Ti3Te2 (I4/mmm)

Ti3Te2 was derived from Hf3Te2 (I4/mmm) by replacing Hf by Ti.

Structure relaxed by r2SCAN+D3(BJ) in our DFT code. Also run on that structure: RPA@r2SCAN (VASP). Relaxed separately: the hybrid HSE06+D3(BJ) (our DFT code) and rVV10 (our DFT code).

Computing times, on virtual CPUs of a shared Intel Xeon server
Method | k-points | One run
r2SCAN+D3(BJ) (our DFT code) | 11×11×11 | 74 s on 1 CPU
rVV10 (our DFT code) | 11×11×11 | 65 s on 1 CPU
r2SCAN+rVV10 (VASP) | 11×11×11 | not given
HSEsol (our DFT code) | 9×9×9 | 48 s on 8 CPUs
HSE06+D3(BJ) (our DFT code) | 9×9×9 | 43 s on 8 CPUs
RPA@r2SCAN (VASP) | n/a | not given
PBEsol+DMFT (w2dynamics) | 10×10×10 | not given
One run is the wall time to compute the 5-atom cell from scratch, at fixed geometry with those k-points, plus any analysis of its bands, orbitals and charges, which differs between methods. The RPA's time for a cell covers about twenty starts of its program, on the primitive cell and several k-meshes, which count as one run. DMFT's k-points and times are for primitive cells, which can have fewer atoms, and one run covers its bands and all the iterations of its loop.

The RPA's numerical error is about 5 meV per atom in a crystal with a clear gap and 15 in one without, or at times three times that, so it doesn't resolve smaller differences. HSE06+D3(BJ) (our DFT code): In tests on layered crystals, this functional made a layer's own lattice about 1% too small, and put the layers about 3% too close. HSE06+D3(BJ) tends to make a metal's bands too wide and its moments too large, so a GGA is often nearer to measurement. The density of states is a broadened average over interpolated bands, and can be 20% or more from the value at the Fermi level itself.

Property | r2SCAN+D3(BJ) | HSE06+D3(BJ) | rVV10 | RPA@r2SCAN
Formation energy (eV/atom) | −0.638 | −0.663 | −0.485 | −0.611
Volume per atom (Å³) | 21.53 | 19.55 | 22.55 | n/a
Bulk modulus (GPa) | n/a | n/a | 50 | n/a
Density of states at E_F (states/eV per atom) | 0.73 | 0.47 | 0.90 | n/a
Shear modulus (GPa) | n/a | n/a | 30 | n/a
Highest phonon at Γ (cm⁻¹) | 299 | 320 | 277 | n/a

It has no band gap in r2SCAN+D3(BJ), and the states at the Fermi level are mainly Ti d. It has none in HSEsol or HSE06+D3(BJ) either. Dynamical mean-field theory (PBEsol+DMFT in w2dynamics; U = 3.7 eV and J = 0.57 eV on Ti d; a static U of 2 eV on Te p) describes the paramagnet at 600 K. Such results depend on U and J, and some true Mott insulators stay metals. The paramagnet is a Fermi liquid. It has a mass enhancement of 1.2 and no large unscreened d moment.

At 0 K, r2SCAN+D3(BJ) finds no imaginary vibration at the zone centre.

Tetragonal, I4/mmm (No. 139), with a = 3.501 Å, c = 17.568 Å
Te 4e (0, 0, 0.1610)
Ti 2a (0, 0, 0), 4e (0, 0, 0.4127)